Relaxed structures: CdHgAsBr

A uniaxial stress strained CdHgAsBr along [0001]. Positive strain is tensile. Indices refer to the conventional cell of the ordered crystal (R3m). The atoms and the rest of the lattice relaxed, so that the only stress is the imposed one.

CdHgAsBr (R3m), -1.2% uniaxial strain along [0001], relaxed in PBEsol (Quantum ESPRESSO):
{"group": "R3m", "cell": {"a": 4.473, "c": 21.203}, "sites": [["As", "3a", 0, 0, 0.6354], ["Br", "3a", 0, 0, 0.1173], ["Cd", "3a", 0, 0, 0.9799], ["Hg", "3a", 0, 0, 0.5174]]}

CdHgAsBr (R3m), -2.4% uniaxial strain along [0001], relaxed in PBEsol (Quantum ESPRESSO):
{"group": "R3m", "cell": {"a": 4.485, "c": 20.946}, "sites": [["As", "3a", 0, 0, 0.6364], ["Br", "3a", 0, 0, 0.1176], ["Cd", "3a", 0, 0, 0.979], ["Hg", "3a", 0, 0, 0.5171]]}

CdHgAsBr (R3m), -3.6% uniaxial strain along [0001], relaxed in PBEsol (Quantum ESPRESSO):
{"group": "R3m", "cell": {"a": 4.495, "c": 20.688}, "sites": [["As", "3a", 0, 0, 0.6373], ["Br", "3a", 0, 0, 0.1178], ["Cd", "3a", 0, 0, 0.9783], ["Hg", "3a", 0, 0, 0.5167]]}

CdHgAsBr (R3m), -3.6% uniaxial strain along [0001], other dimensions held, relaxed in PBEsol (Quantum ESPRESSO):
{"group": "R3m", "cell": {"a": 4.462, "c": 20.688}, "sites": [["As", "3a", 0, 0, 0.6374], ["Br", "3a", 0, 0, 0.1176], ["Cd", "3a", 0, 0, 0.9783], ["Hg", "3a", 0, 0, 0.5168]]}
